Relaxed structures: LuScAs2O8

Shear strain was applied to LuScAs2O8 between [001] and [100]. The strain is the decrease of the right angle between them, in hundredths of a radian. Only the atoms relaxed in the strained cells.

LuScAs2O8 (I-4m2), relaxed in r2SCAN (our DFT code):
{"group": "I-4m2", "cell": {"a": 6.853, "c": 6.169}, "sites": [["As", "2b", 0, 0, 0.5], ["As", "2d", 0, 0.5, 0.75], ["Lu", "2c", 0, 0.5, 0.25], ["O", "8i", 0, 0.1818, 0.3169], ["O", "8i", 0, 0.3126, 0.9279], ["Sc", "2a", 0, 0, 0]]}

LuScAs2O8 (I-4m2), relaxed in r2SCAN+SOC (our DFT code):
{"group": "I-4m2", "cell": {"a": 6.852, "c": 6.168}, "sites": [["As", "2b", 0, 0, 0.5], ["As", "2d", 0, 0.5, 0.75], ["Lu", "2c", 0, 0.5, 0.25], ["O", "8i", 0, 0.1819, 0.3169], ["O", "8i", 0, 0.3126, 0.9279], ["Sc", "2a", 0, 0, 0]]}

LuScAs2O8 (I-4m2), relaxed in optB88-vdW (CP2K):
{"group": "I-4m2", "cell": {"a": 6.897, "c": 6.239}, "sites": [["As", "2b", 0, 0, 0.5], ["As", "2d", 0, 0.5, 0.75], ["Lu", "2c", 0, 0.5, 0.25], ["O", "8i", 0, 0.1817, 0.3115], ["O", "8i", 0, 0.3121, 0.9329], ["Sc", "2a", 0, 0, 0]]}

LuScAs2O8 (I-4m2), +1.5% shear strain between [001] and [100], relaxed in r2SCAN (our DFT code) (doubtful: two programs disagree under PBEsol):
{"group": "Cm", "cell": {"a": 9.152, "b": 6.853, "c": 6.169, "beta": 131.51}, "sites": [["As", "2a", 0.0011, 0, 0.5011], ["As", "2a", 0.4991, 0, 0.7491], ["Lu", "2a", 0.4999, 0, 0.2499], ["O", "2a", 0.1816, 0, 0.864], ["O", "2a", 0.1879, 0.5, 0.7593], ["O", "2a", 0.313, 0, 0.386], ["O", "2a", 0.318, 0.5, 0.5018], ["O", "4b", 0.0007, 0.1818, 0.3175], ["O", "4b", 0.4992, 0.1874, 0.9271], ["Sc", "2a", 0.4995, 0.5, 0.9995]]}

LuScAs2O8 (I-4m2), +1.5% shear strain between [001] and [100], relaxed in PBEsol (our DFT code) (doubtful: two programs disagree under PBEsol):
{"group": "Cm", "cell": {"a": 9.141, "b": 6.852, "c": 6.155, "beta": 131.46}, "sites": [["As", "2a", 0.0013, 0, 0.5012], ["As", "2a", 0.499, 0, 0.749], ["Lu", "2a", 0, 0.5, 0.25], ["O", "2a", 0.1818, 0, 0.8671], ["O", "2a", 0.1881, 0.5, 0.7569], ["O", "2a", 0.3126, 0, 0.383], ["O", "2a", 0.3181, 0.5, 0.5049], ["O", "4b", 0.0006, 0.1819, 0.3145], ["O", "4b", 0.4992, 0.1878, 0.9297], ["Sc", "2a", 0.4995, 0.5, 0.9995]]}

LuScAs2O8 (I-4m2), +1.5% shear strain between [001] and [100], relaxed in LDA (VASP):
{"group": "Cm", "cell": {"a": 9.087, "b": 6.791, "c": 6.14, "beta": 131.64}, "sites": [["As", "2a", 0.0014, 0, 0.5013], ["As", "2a", 0.4988, 0, 0.7488], ["Lu", "2a", 0.5, 0, 0.25], ["O", "2a", 0.1829, 0, 0.8697], ["O", "2a", 0.1892, 0.5, 0.7565], ["O", "2a", 0.3111, 0, 0.3802], ["O", "2a", 0.3173, 0.5, 0.5059], ["O", "4b", 0.0006, 0.1828, 0.3129], ["O", "4b", 0.4992, 0.1891, 0.9311], ["Sc", "2a", 0.4997, 0.5, 0.9997]]}

LuScAs2O8 (I-4m2), +1.5% shear strain between [001] and [100], relaxed in r2SCAN+SOC (our DFT code):
{"group": "Cm", "cell": {"a": 9.15, "b": 6.852, "c": 6.168, "beta": 131.52}, "sites": [["As", "2a", 0.0011, 0, 0.5011], ["As", "2a", 0.4991, 0, 0.7491], ["Lu", "2a", 0.4999, 0, 0.2499], ["O", "2a", 0.1817, 0, 0.8641], ["O", "2a", 0.1879, 0.5, 0.7593], ["O", "2a", 0.313, 0, 0.386], ["O", "2a", 0.3179, 0.5, 0.5017], ["O", "4b", 0.0007, 0.1819, 0.3175], ["O", "4b", 0.4992, 0.1875, 0.9272], ["Sc", "2a", 0.4995, 0.5, 0.9995]]}

LuScAs2O8 (I-4m2), +1.5% shear strain between [001] and [100], relaxed in optB88-vdW (CP2K):
{"group": "Cm", "cell": {"a": 9.231, "b": 6.897, "c": 6.239, "beta": 131.66}, "sites": [["As", "2a", 0.0013, 0, 0.5013], ["As", "2a", 0.4989, 0, 0.7489], ["Lu", "2a", 0.0003, 0.5, 0.2503], ["O", "2a", 0.1818, 0, 0.8694], ["O", "2a", 0.1882, 0.5, 0.7544], ["O", "2a", 0.3124, 0, 0.3803], ["O", "2a", 0.3184, 0.5, 0.5076], ["O", "4b", 0.0003, 0.1817, 0.3118], ["O", "4b", 0.4993, 0.1879, 0.9323], ["Sc", "2a", 0.4995, 0.5, 0.9995]]}

LuScAs2O8 (I-4m2), +3% shear strain between [001] and [100], relaxed in r2SCAN (our DFT code) (doubtful: two programs disagree under PBEsol):
{"group": "Cm", "cell": {"a": 9.083, "b": 6.853, "c": 6.169, "beta": 131.04}, "sites": [["As", "2a", 0.0023, 0, 0.5021], ["As", "2a", 0.4982, 0, 0.7483], ["Lu", "2a", 0.4998, 0, 0.2497], ["O", "2a", 0.1814, 0, 0.863], ["O", "2a", 0.1885, 0.5, 0.7592], ["O", "2a", 0.3135, 0, 0.3874], ["O", "2a", 0.3177, 0.5, 0.5021], ["O", "4b", 0.0013, 0.1819, 0.3181], ["O", "4b", 0.4985, 0.1875, 0.9264], ["Sc", "2a", 0.499, 0.5, 0.999]]}

LuScAs2O8 (I-4m2), +3% shear strain between [001] and [100], relaxed in PBEsol (our DFT code) (doubtful: two programs disagree under PBEsol):
{"group": "Cm", "cell": {"a": 9.073, "b": 6.852, "c": 6.155, "beta": 130.98}, "sites": [["As", "2a", 0.0025, 0, 0.5023], ["As", "2a", 0.4979, 0, 0.7481], ["Lu", "2a", 0, 0.5, 0.2499], ["O", "2a", 0.1818, 0, 0.8661], ["O", "2a", 0.1885, 0.5, 0.7565], ["O", "2a", 0.3129, 0, 0.3844], ["O", "2a", 0.318, 0.5, 0.5056], ["O", "4b", 0.0013, 0.1819, 0.3151], ["O", "4b", 0.4985, 0.1878, 0.929], ["Sc", "2a", 0.499, 0.5, 0.999]]}

LuScAs2O8 (I-4m2), +3% shear strain between [001] and [100], relaxed in LDA (VASP):
{"group": "Cm", "cell": {"a": 9.019, "b": 6.791, "c": 6.141, "beta": 131.17}, "sites": [["As", "2a", 0.0027, 0, 0.5026], ["As", "2a", 0.4976, 0, 0.7478], ["Lu", "2a", 0.5, 0, 0.2499], ["O", "2a", 0.1831, 0, 0.8688], ["O", "2a", 0.1894, 0.5, 0.7559], ["O", "2a", 0.3112, 0, 0.3814], ["O", "2a", 0.3174, 0.5, 0.5068], ["O", "4b", 0.0011, 0.1828, 0.3134], ["O", "4b", 0.4985, 0.1891, 0.9304], ["Sc", "2a", 0.4993, 0.5, 0.9993]]}

LuScAs2O8 (I-4m2), +3% shear strain between [001] and [100], relaxed in r2SCAN+SOC (our DFT code):
{"group": "Cm", "cell": {"a": 9.081, "b": 6.852, "c": 6.169, "beta": 131.04}, "sites": [["As", "2a", 0.0023, 0, 0.5021], ["As", "2a", 0.4982, 0, 0.7483], ["Lu", "2a", 0.4998, 0, 0.2497], ["O", "2a", 0.1815, 0, 0.863], ["O", "2a", 0.1885, 0.5, 0.7591], ["O", "2a", 0.3135, 0, 0.3874], ["O", "2a", 0.3176, 0.5, 0.5021], ["O", "4b", 0.0013, 0.1819, 0.3182], ["O", "4b", 0.4985, 0.1875, 0.9264], ["Sc", "2a", 0.499, 0.5, 0.999]]}

LuScAs2O8 (I-4m2), +3% shear strain between [001] and [100], relaxed in optB88-vdW (CP2K):
{"group": "Cm", "cell": {"a": 9.162, "b": 6.897, "c": 6.24, "beta": 131.19}, "sites": [["As", "2a", 0.0024, 0, 0.5022], ["As", "2a", 0.4981, 0, 0.7482], ["Lu", "2a", 0.4999, 0, 0.2499], ["O", "2a", 0.1815, 0, 0.8685], ["O", "2a", 0.1886, 0.5, 0.754], ["O", "2a", 0.3128, 0, 0.3817], ["O", "2a", 0.3181, 0.5, 0.5079], ["O", "4b", 0.0011, 0.1818, 0.3125], ["O", "4b", 0.4987, 0.1879, 0.9318], ["Sc", "2a", 0.4991, 0.5, 0.999]]}

LuScAs2O8 (I-4m2), +4.5% shear strain between [001] and [100], relaxed in r2SCAN (our DFT code) (doubtful: two programs disagree under PBEsol):
{"group": "Cm", "cell": {"a": 9.014, "b": 6.853, "c": 6.17, "beta": 130.56}, "sites": [["As", "2a", 0.0034, 0, 0.503], ["As", "2a", 0.4973, 0, 0.7476], ["Lu", "2a", 0.4997, 0, 0.2495], ["O", "2a", 0.1812, 0, 0.8619], ["O", "2a", 0.189, 0.5, 0.7592], ["O", "2a", 0.314, 0, 0.389], ["O", "2a", 0.3174, 0.5, 0.5024], ["O", "4b", 0.002, 0.1819, 0.3187], ["O", "4b", 0.4978, 0.1875, 0.9258], ["Sc", "2a", 0.4985, 0.5, 0.9986]]}

LuScAs2O8 (I-4m2), +4.5% shear strain between [001] and [100], relaxed in PBEsol (our DFT code) (doubtful: two programs disagree under PBEsol):
{"group": "Cm", "cell": {"a": 9.004, "b": 6.852, "c": 6.156, "beta": 130.5}, "sites": [["As", "2a", 0.0037, 0, 0.5034], ["As", "2a", 0.4969, 0, 0.7472], ["Lu", "2a", 0, 0.5, 0.2498], ["O", "2a", 0.1817, 0, 0.8651], ["O", "2a", 0.1889, 0.5, 0.7563], ["O", "2a", 0.3133, 0, 0.3858], ["O", "2a", 0.3179, 0.5, 0.5061], ["O", "4b", 0.0019, 0.182, 0.3156], ["O", "4b", 0.4977, 0.1879, 0.9283], ["Sc", "2a", 0.4984, 0.5, 0.9984]]}

LuScAs2O8 (I-4m2), +4.5% shear strain between [001] and [100], relaxed in LDA (VASP):
{"group": "Cm", "cell": {"a": 8.95, "b": 6.791, "c": 6.142, "beta": 130.7}, "sites": [["As", "2a", 0.0041, 0, 0.5037], ["As", "2a", 0.4965, 0, 0.7468], ["Lu", "2a", 0.4999, 0, 0.2498], ["O", "2a", 0.1832, 0, 0.8679], ["O", "2a", 0.1896, 0.5, 0.7553], ["O", "2a", 0.3114, 0, 0.3826], ["O", "2a", 0.3175, 0.5, 0.5077], ["O", "4b", 0.0017, 0.1829, 0.3139], ["O", "4b", 0.4978, 0.1892, 0.9297], ["Sc", "2a", 0.499, 0.5, 0.999]]}

LuScAs2O8 (I-4m2), +4.5% shear strain between [001] and [100], relaxed in r2SCAN+SOC (our DFT code):
{"group": "Cm", "cell": {"a": 9.013, "b": 6.852, "c": 6.17, "beta": 130.57}, "sites": [["As", "2a", 0.0034, 0, 0.503], ["As", "2a", 0.4973, 0, 0.7476], ["Lu", "2a", 0.4997, 0, 0.2495], ["O", "2a", 0.1812, 0, 0.8619], ["O", "2a", 0.189, 0.5, 0.7591], ["O", "2a", 0.3141, 0, 0.3889], ["O", "2a", 0.3174, 0.5, 0.5023], ["O", "4b", 0.002, 0.182, 0.3187], ["O", "4b", 0.4977, 0.1875, 0.9258], ["Sc", "2a", 0.4985, 0.5, 0.9986]]}

LuScAs2O8 (I-4m2), +4.5% shear strain between [001] and [100], relaxed in optB88-vdW (CP2K):
{"group": "Cm", "cell": {"a": 9.093, "b": 6.897, "c": 6.241, "beta": 130.71}, "sites": [["As", "2a", 0.0037, 0, 0.5034], ["As", "2a", 0.497, 0, 0.7472], ["Lu", "2a", 0.0001, 0.5, 0.2497], ["O", "2a", 0.1815, 0, 0.8677], ["O", "2a", 0.1889, 0.5, 0.7537], ["O", "2a", 0.313, 0, 0.3829], ["O", "2a", 0.3181, 0.5, 0.5084], ["O", "4b", 0.0016, 0.1819, 0.313], ["O", "4b", 0.498, 0.1879, 0.9312], ["Sc", "2a", 0.4986, 0.5, 0.9986]]}
